Relaxed structures: ScFe4Ga

In ScFe4Ga, one Fe atom in 16 was replaced by Mn, Co or Cu. All runs used one cell of 24 atoms, in which the atoms and the lattice relaxed.

Mn substituting for Fe in ScFe4Ga (F-43m), 1 in 16, spin-polarized, relaxed in r2SCAN:
{"group": "R3m", "cell": {"a": 9.787, "c": 12.097}, "sites": [["Fe", "9b", 0.0011, 0.5006, 0.6255], ["Fe", "9b", 0.083, 0.166, 0.796], ["Fe", "9b", 0.1684, 0.0842, 0.4545], ["Fe", "18c", 0.0005, 0.251, 0.1253], ["Ga", "3a", 0, 0, 0.2493], ["Ga", "9b", 0.167, 0.334, 0.582], ["Mn", "3a", 0, 0, 0.6245], ["Sc", "3a", 0, 0, 0.0019], ["Sc", "9b", 0.167, 0.334, 0.3328]]}

Mn substituting for Fe in ScFe4Ga (F-43m), 1 in 16, spin-polarized, relaxed in PBEsol:
{"group": "R3m", "cell": {"a": 9.497, "c": 11.627}, "sites": [["Fe", "9b", 0.0004, 0.5002, 0.624], ["Fe", "9b", 0.0839, 0.1678, 0.7911], ["Fe", "9b", 0.1657, 0.0828, 0.4595], ["Fe", "18c", 0.0842, 0.4161, 0.792], ["Ga", "3a", 0, 0, 0.2499], ["Ga", "9b", 0.0012, 0.5006, 0.2503], ["Mn", "3a", 0, 0, 0.623], ["Sc", "3a", 0, 0, 0.9996], ["Sc", "9b", 0.0015, 0.5007, 0.0004]]}

Co substituting for Fe in ScFe4Ga (F-43m), 1 in 16, spin-polarized, relaxed in r2SCAN:
{"group": "R3m", "cell": {"a": 9.766, "c": 11.949}, "sites": [["Co", "3a", 0, 0, 0.6262], ["Fe", "9b", 0.0833, 0.1666, 0.7903], ["Fe", "9b", 0.1657, 0.0828, 0.4591], ["Fe", "9b", 0.1669, 0.3338, 0.9588], ["Fe", "18c", 0.0006, 0.2502, 0.1249], ["Ga", "3a", 0, 0, 0.2506], ["Ga", "9b", 0.1673, 0.3347, 0.583], ["Sc", "3a", 0, 0, 0.9997], ["Sc", "9b", 0.1671, 0.3342, 0.3334]]}

Co substituting for Fe in ScFe4Ga (F-43m), 1 in 16, spin-polarized, relaxed in PBEsol:
{"group": "R3m", "cell": {"a": 9.486, "c": 11.647}, "sites": [["Co", "3a", 0, 0, 0.6242], ["Fe", "9b", 0.084, 0.1679, 0.7931], ["Fe", "9b", 0.1656, 0.0828, 0.4578], ["Fe", "9b", 0.1669, 0.3339, 0.9575], ["Fe", "18c", 0.0838, 0.4158, 0.792], ["Ga", "3a", 0, 0, 0.2506], ["Ga", "9b", 0.1673, 0.3347, 0.5827], ["Sc", "3a", 0, 0, 0.0005], ["Sc", "9b", 0.1677, 0.3354, 0.333]]}

Cu substituting for Fe in ScFe4Ga (F-43m), 1 in 16, spin-polarized, relaxed in r2SCAN:
{"group": "R3m", "cell": {"a": 9.76, "c": 12.041}, "sites": [["Cu", "3a", 0, 0, 0.6248], ["Fe", "9b", 0.0002, 0.5001, 0.6257], ["Fe", "9b", 0.0838, 0.1675, 0.7948], ["Fe", "9b", 0.1668, 0.0834, 0.4556], ["Fe", "18c", 0.0002, 0.2519, 0.125], ["Ga", "3a", 0, 0, 0.2522], ["Ga", "9b", 0.1709, 0.3418, 0.5807], ["Sc", "3a", 0, 0, 0.0038], ["Sc", "9b", 0.169, 0.3381, 0.3329]]}

Cu substituting for Fe in ScFe4Ga (F-43m), 1 in 16, spin-polarized, relaxed in PBEsol:
{"group": "R3m", "cell": {"a": 9.483, "c": 11.724}, "sites": [["Cu", "3a", 0, 0, 0.6247], ["Fe", "9b", 0.0835, 0.167, 0.7974], ["Fe", "9b", 0.1663, 0.0831, 0.4544], ["Fe", "9b", 0.167, 0.334, 0.9579], ["Fe", "18c", 0.0835, 0.4153, 0.7921], ["Ga", "3a", 0, 0, 0.2502], ["Ga", "9b", 0.1694, 0.3389, 0.5809], ["Sc", "3a", 0, 0, 0.0023], ["Sc", "9b", 0.1685, 0.337, 0.3327]]}
